Relaxed structures: Co3Pt3PdZn

In Co3Pt3PdZn, every Pt atom was replaced by Ni or Au. Each began in the structure of Co3Pt3PdZn, and the atoms and the lattice relaxed within its symmetry.

Co3Au3PdZn (P4mm), held on the lattice of Co3Pt3PdZn, spin-polarized, relaxed in PBEsol (VASP):
{"group": "P4mm", "cell": {"a": 2.691, "c": 14.498}, "sites": [["Au", "1b", 0.5, 0.5, 0.1271], ["Au", "1b", 0.5, 0.5, 0.3775], ["Au", "1b", 0.5, 0.5, 0.8753], ["Co", "1a", 0, 0, 0.0023], ["Co", "1a", 0, 0, 0.2523], ["Co", "1a", 0, 0, 0.5036], ["Pd", "1b", 0.5, 0.5, 0.6205], ["Zn", "1a", 0, 0, 0.7414]]}
